Relaxed structures: Ga2BN2P

In Ga2BN2P, a fraction x of the P atoms was replaced by As. Every composition used one cell of 12 atoms with 2 of these sites, and the atoms and the lattice relaxed.

Ga2BN2P (started in Imm2), relaxed in SCAN+rVV10 (VASP):
{"group": "Cm", "cell": {"a": 5.65, "b": 9.296, "c": 3.196, "beta": 124.43}, "sites": [["B", "2a", 0.0583, 0, 0.0591], ["Ga", "4b", 0.4688, 0.1787, 0.9686], ["N", "4b", 0.2234, 0.1494, 0.2226], ["P", "2a", 0.3073, 0.5, 0.3087]]}

Ga4B2N4AsP (Cm), relaxed in SCAN+rVV10 (VASP):
{"group": "Cm", "cell": {"a": 5.708, "b": 9.34, "c": 5.707, "beta": 111.1}, "sites": [["As", "2a", 0.1521, 0.5, 0.85], ["B", "2a", 0.0265, 0.5, 0.4635], ["B", "2a", 0.0387, 0, 0.9732], ["Ga", "4b", 0.481, 0.1838, 0.0182], ["Ga", "4b", 0.4839, 0.3221, 0.5152], ["N", "4b", 0.1113, 0.3497, 0.3882], ["N", "4b", 0.1126, 0.1488, 0.8878], ["P", "2a", 0.1553, 0, 0.3445]]}
